Relaxed structures: IrPtNi3Al5

Films of IrPtNi3Al5 with (110) faces were cut to different thicknesses. Each has the bulk's composition, and bare surfaces. The in-plane lattice was held at the bulk's, and all atoms relaxed.

The (110) surface of IrPtNi3Al5 (P4mm), 4.1 Å film, relaxed in r2SCAN:
20
Lattice="14.9136 0 0 0 4.1163 0 0 0 15.0547" pbc="T T F"
Al 10.414 0 6.448
Al 13.335 0 6.421
Al 1.53 0 6.458
Al 7.485 0 6.509
Pt 0 2.058 6.461
Ir 11.871 2.058 6.484
Al 4.51 0 6.562
Ni 2.957 2.058 6.63
Ni 6.041 2.058 6.611
Ni 8.968 2.058 6.609
Ni 2.957 0 8.424
Ni 6.041 0 8.443
Ni 8.968 0 8.446
Al 4.51 2.058 8.493
Al 7.485 2.058 8.546
Pt 0 0 8.594
Ir 11.871 0 8.571
Al 1.53 2.058 8.597
Al 10.414 2.058 8.607
Al 13.335 2.058 8.633

The (110) surface of IrPtNi3Al5 (P4mm), 4.1 Å film, relaxed in PBEsol:
20
Lattice="14.9176 0 0 0 4.1092 0 0 0 15.0547" pbc="T T F"
Al 1.465 0 6.392
Al 10.439 0 6.373
Al 13.323 0 6.355
Al 7.561 0 6.479
Ir 11.875 2.055 6.515
Pt 14.871 2.055 6.49
Al 4.498 0 6.606
Ni 9.042 2.055 6.632
Ni 2.843 2.055 6.686
Ni 6.13 2.055 6.668
Ni 2.843 0 8.368
Ni 6.13 0 8.387
Ni 9.042 0 8.423
Al 4.498 2.055 8.449
Ir 11.875 0 8.54
Pt 14.871 0 8.565
Al 7.561 2.055 8.575
Al 1.465 2.055 8.663
Al 10.439 2.055 8.681
Al 13.323 2.055 8.7

The (110) surface of IrPtNi3Al5 (P4mm), 6.2 Å film, relaxed in r2SCAN:
30
Lattice="14.9136 0 0 0 4.1163 0 0 0 17.1093" pbc="T T F"
Al 13.338 0 6.253
Al 1.58 0 6.372
Al 10.383 0 6.364
Al 7.477 0 6.516
Pt 0.026 2.058 6.499
Ir 11.864 2.058 6.506
Al 4.495 0 6.566
Ni 8.946 2.058 6.649
Ni 2.999 2.058 6.671
Ni 6.012 2.058 6.714
Ni 2.917 0 8.555
Ni 6.035 0 8.555
Ni 9.001 0 8.555
Ir 11.886 0 8.555
Pt 14.887 0 8.555
Al 1.547 2.058 8.555
Al 4.483 2.058 8.555
Al 7.508 2.058 8.555
Al 10.402 2.058 8.555
Al 13.343 2.058 8.555
Ni 2.999 2.058 10.438
Ni 6.012 2.058 10.395
Al 4.495 0 10.544
Ni 8.946 2.058 10.461
Al 7.477 0 10.593
Pt 0.026 2.058 10.61
Ir 11.864 2.058 10.603
Al 1.58 0 10.738
Al 10.383 0 10.745
Al 13.338 0 10.856

The (110) surface of IrPtNi3Al5 (P4mm), 6.2 Å film, relaxed in PBEsol:
30
Lattice="14.9176 0 0 0 4.1092 0 0 0 17.1093" pbc="T T F"
Al 13.345 0 6.245
Al 1.577 0 6.367
Al 10.388 0 6.361
Al 7.48 0 6.516
Pt 0.021 2.055 6.508
Ir 11.87 2.055 6.513
Al 4.495 0 6.56
Ni 8.952 2.055 6.65
Ni 2.997 2.055 6.672
Ni 6.011 2.055 6.72
Ni 2.916 0 8.555
Ni 6.032 0 8.555
Ni 9.006 0 8.555
Ir 11.893 0 8.555
Pt 14.894 0 8.555
Al 1.548 2.055 8.555
Al 4.48 2.055 8.555
Al 7.512 2.055 8.555
Al 10.403 2.055 8.555
Al 13.35 2.055 8.555
Ni 2.997 2.055 10.437
Ni 6.011 2.055 10.39
Al 4.495 0 10.549
Ni 8.952 2.055 10.459
Al 7.48 0 10.593
Pt 0.021 2.055 10.602
Ir 11.87 2.055 10.596
Al 1.577 0 10.742
Al 10.388 0 10.749
Al 13.345 0 10.864

The (110) surface of IrPtNi3Al5 (P4mm), 8.2 Å film, relaxed in r2SCAN:
40
Lattice="14.9136 0 0 0 4.1163 0 0 0 19.164" pbc="T T F"
Al 13.317 0 6.197
Al 10.347 0 6.332
Al 1.606 0 6.397
Al 7.455 0 6.528
Pt 0.018 2.058 6.49
Ir 11.827 2.058 6.476
Al 4.531 0 6.575
Ni 8.918 2.058 6.62
Ni 3.058 2.058 6.666
Ni 6.021 2.058 6.723
Al 1.594 2.058 8.507
Al 10.357 2.058 8.516
Al 13.325 2.058 8.457
Ni 2.992 0 8.611
Ni 6.038 0 8.633
Ni 8.957 0 8.585
Ir 11.859 0 8.565
Pt 14.899 0 8.582
Al 4.513 2.058 8.58
Al 7.503 2.058 8.567
Ni 6.038 2.058 10.531
Al 4.513 0 10.584
Al 7.503 0 10.597
Al 10.357 0 10.648
Ni 2.992 2.058 10.552
Ni 8.957 2.058 10.578
Ir 11.859 2.058 10.599
Pt 14.899 2.058 10.582
Al 1.594 0 10.657
Al 13.325 0 10.707
Ni 6.021 0 12.441
Ni 3.058 0 12.498
Ni 8.918 0 12.544
Al 4.531 2.058 12.589
Al 7.455 2.058 12.636
Pt 0.018 0 12.674
Ir 11.827 0 12.688
Al 1.606 2.058 12.767
Al 10.347 2.058 12.832
Al 13.317 2.058 12.967

The (110) surface of IrPtNi3Al5 (P4mm), 8.2 Å film, relaxed in PBEsol:
40
Lattice="14.9176 0 0 0 4.1092 0 0 0 19.164" pbc="T T F"
Al 13.323 0 6.194
Al 10.352 0 6.326
Al 1.604 0 6.394
Al 7.457 0 6.525
Pt 0.017 2.055 6.509
Ir 11.83 2.055 6.488
Al 4.534 0 6.567
Ni 8.919 2.055 6.625
Ni 3.061 2.055 6.668
Ni 6.021 2.055 6.723
Al 1.6 2.055 8.515
Al 10.356 2.055 8.523
Al 13.329 2.055 8.469
Ni 3.002 0 8.608
Ni 6.032 0 8.629
Ni 8.956 0 8.583
Ir 11.86 0 8.566
Pt 14.906 0 8.583
Al 4.517 2.055 8.582
Al 7.5 2.055 8.572
Ni 6.032 2.055 10.535
Al 1.6 0 10.649
Al 4.517 0 10.582
Al 7.5 0 10.592
Al 10.356 0 10.641
Ni 3.002 2.055 10.556
Ni 8.956 2.055 10.581
Ir 11.86 2.055 10.598
Pt 14.906 2.055 10.581
Al 13.329 0 10.695
Ni 6.021 0 12.441
Ni 3.061 0 12.495
Ni 8.919 0 12.539
Al 4.534 2.055 12.597
Al 7.457 2.055 12.639
Pt 0.017 0 12.655
Ir 11.83 0 12.676
Al 1.604 2.055 12.77
Al 10.352 2.055 12.838
Al 13.323 2.055 12.97
